Relaxed structures: Ge3PO4F3

In Ge3PO4F3, every P atom was replaced by N, As or Sb. Each began in the structure of Ge3PO4F3, and the atoms and the lattice relaxed within its symmetry.

Ge3PO4F3 (R3), unstable to distortion according to a learned potential, relaxed in rev-vdW-DF2 (VASP):
{"group": "R3", "cell": {"a": 11.498, "c": 4.537}, "sites": [["F", "9b", 0.0674, 0.4703, 0.293], ["Ge", "9b", 0.2105, 0.4318, 0.3407], ["O", "3a", 0, 0, 0.4971], ["O", "9b", 0.1482, 0.074, 0.0512], ["P", "3a", 0, 0, 0.1544]]}

Ge3PO4F3 (R3), unstable to distortion according to a learned potential, relaxed in optPBE-vdW (VASP):
{"group": "R3", "cell": {"a": 11.628, "c": 4.586}, "sites": [["F", "9b", 0.0673, 0.4706, 0.2966], ["Ge", "9b", 0.2098, 0.4327, 0.3417], ["O", "3a", 0, 0, 0.4917], ["O", "9b", 0.147, 0.0746, 0.0491], ["P", "3a", 0, 0, 0.1522]]}

Ge3NO4F3 (R3), relaxed in rev-vdW-DF2 (VASP):
{"group": "R3", "cell": {"a": 11.116, "c": 5.122}, "sites": [["F", "9b", 0.0713, 0.4785, 0.2998], ["Ge", "9b", 0.2028, 0.099, 0.6331], ["N", "3a", 0, 0, 0.0816], ["O", "3a", 0, 0, 0.5948], ["O", "9b", 0.1317, 0.0743, 0.0771]]}

Ge3NO4F3 (R3), relaxed in optPBE-vdW (VASP):
{"group": "R3", "cell": {"a": 11.226, "c": 5.208}, "sites": [["F", "9b", 0.0717, 0.4783, 0.299], ["Ge", "9b", 0.2021, 0.0982, 0.6315], ["N", "3a", 0, 0, 0.0827], ["O", "3a", 0, 0, 0.596], ["O", "9b", 0.1309, 0.0747, 0.0787]]}

Ge3AsO4F3 (R3), relaxed in rev-vdW-DF2 (VASP):
{"group": "R3", "cell": {"a": 11.734, "c": 4.63}, "sites": [["As", "3a", 0, 0, 0.1587], ["F", "9b", 0.065, 0.2633, 0.6081], ["Ge", "9b", 0.2078, 0.4289, 0.3423], ["O", "3a", 0, 0, 0.531], ["O", "9b", 0.1623, 0.0765, 0.0551]]}

Ge3AsO4F3 (R3), relaxed in optPBE-vdW (VASP):
{"group": "R3", "cell": {"a": 11.861, "c": 4.685}, "sites": [["As", "3a", 0, 0, 0.1563], ["F", "9b", 0.0653, 0.2632, 0.613], ["Ge", "9b", 0.2071, 0.4294, 0.343], ["O", "3a", 0, 0, 0.5252], ["O", "9b", 0.1613, 0.0785, 0.0522]]}

Ge3SbO4F3 (R3), unstable to distortion according to a learned potential, relaxed in rev-vdW-DF2 (VASP):
{"group": "R3", "cell": {"a": 12.574, "c": 3.957}, "sites": [["F", "9b", 0.0477, 0.2566, 0.6411], ["Ge", "9b", 0.1883, 0.391, 0.3362], ["O", "3a", 0, 0, 0.5497], ["O", "9b", 0.1771, 0.1048, 0.0576], ["Sb", "3a", 0, 0, 0.052]]}

Ge3SbO4F3 (R3), unstable to distortion according to a learned potential, relaxed in optPBE-vdW (VASP):
{"group": "R3", "cell": {"a": 12.756, "c": 3.982}, "sites": [["F", "9b", 0.0483, 0.2572, 0.6431], ["Ge", "9b", 0.1877, 0.3927, 0.3373], ["O", "3a", 0, 0, 0.5478], ["O", "9b", 0.1755, 0.1037, 0.0555], ["Sb", "3a", 0, 0, 0.0505]]}

Ge3SbO4F3 (R3), held on the lattice of Ge3PO4F3, relaxed in r2SCAN+rVV10 (VASP):
{"group": "R3", "cell": {"a": 11.27, "c": 4.494}, "sites": [["F", "9b", 0.0478, 0.254, 0.5852], ["Ge", "9b", 0.1945, 0.7905, 0.348], ["O", "3a", 0, 0, 0.5752], ["O", "9b", 0.1867, 0.1048, 0.0592], ["Sb", "3a", 0, 0, 0.1543]]}

Ge3SbO4F3 (R3), held on the lattice of Ge3PO4F3, relaxed in rev-vdW-DF2 (VASP):
{"group": "R3", "cell": {"a": 11.498, "c": 4.537}, "sites": [["F", "9b", 0.0526, 0.2552, 0.5959], ["Ge", "9b", 0.1992, 0.7907, 0.3415], ["O", "3a", 0, 0, 0.5718], ["O", "9b", 0.1849, 0.1116, 0.0576], ["Sb", "3a", 0, 0, 0.1494]]}

Ge3SbO4F3 (R3), held on the lattice of Ge3PO4F3, relaxed in optPBE-vdW (VASP):
{"group": "R3", "cell": {"a": 11.632, "c": 4.586}, "sites": [["F", "9b", 0.0537, 0.2561, 0.6031], ["Ge", "9b", 0.2011, 0.7921, 0.342], ["O", "3a", 0, 0, 0.5647], ["O", "9b", 0.183, 0.1122, 0.0531], ["Sb", "3a", 0, 0, 0.147]]}
